Relaxed structures: AuCuO

In AuCuO, one Cu atom in 8 was replaced by Co, Hg or Pb. All runs used one cell of 24 atoms, in which the atoms and the lattice relaxed.

AuCuO (Cmme), relaxed in PBEsol (GPAW) (doubtful):
{"group": "Cmme", "cell": {"a": 6.093, "b": 7.013, "c": 4.236}, "sites": [["Au", "4d", 0, 0, 0.5], ["Cu", "4e", 0.25, 0.25, 0], ["O", "4g", 0, 0.25, 0.2426]]}

Co substituting for Cu in AuCuO (Cmme), 1 in 8, spin-polarized, relaxed in PBEsol (GPAW) (doubtful):
{"group": "C2/m", "cell": {"a": 8.338, "b": 14.38, "c": 6.934, "beta": 120.28}, "sites": [["Au", "8j", 0.1197, 0.1245, 0.7537], ["Au", "8j", 0.1282, 0.3739, 0.7497], ["Co", "2a", 0, 0, 0], ["Cu", "2b", 0, 0.5, 0], ["Cu", "4f", 0.25, 0.25, 0.5], ["Cu", "4g", 0, 0.2541, 0], ["Cu", "4i", 0.2418, 0.5, 0.4978], ["O", "4i", 0.001, 0.5, 0.264], ["O", "4i", 0.0164, 0, 0.2708], ["O", "8j", 0.2434, 0.253, 0.2323]]}

Hg substituting for Cu in AuCuO (Cmme), 1 in 8, relaxed in PBEsol (GPAW) (doubtful):
{"group": "C2/m", "cell": {"a": 9.021, "b": 12.692, "c": 7.062, "beta": 113.65}, "sites": [["Au", "8j", 0.0929, 0.371, 0.7331], ["Au", "8j", 0.1237, 0.1221, 0.7455], ["Cu", "2b", 0, 0.5, 0], ["Cu", "4f", 0.25, 0.25, 0.5], ["Cu", "4g", 0, 0.2364, 0], ["Cu", "4i", 0.2102, 0.5, 0.4696], ["Hg", "2a", 0, 0, 0], ["O", "4i", 0.2107, 0.5, 0.209], ["O", "4i", 0.2319, 0.5, 0.7394], ["O", "8j", 0.0466, 0.2389, 0.2804]]}

Pb substituting for Cu in AuCuO (Cmme), 1 in 8, relaxed in PBEsol (GPAW) (doubtful):
{"group": "C2/m", "cell": {"a": 8.75, "b": 13.504, "c": 7.038, "beta": 114.64}, "sites": [["Au", "8j", 0.0946, 0.3732, 0.233], ["Au", "8j", 0.1282, 0.1264, 0.2472], ["Cu", "2d", 0, 0.5, 0.5], ["Cu", "4e", 0.25, 0.25, 0], ["Cu", "4h", 0, 0.2469, 0.5], ["Cu", "4i", 0.2094, 0.5, 0.9616], ["O", "4i", 0.2215, 0.5, 0.7059], ["O", "4i", 0.2247, 0.5, 0.23], ["O", "8j", 0.0367, 0.243, 0.7786], ["Pb", "2c", 0, 0, 0.5]]}
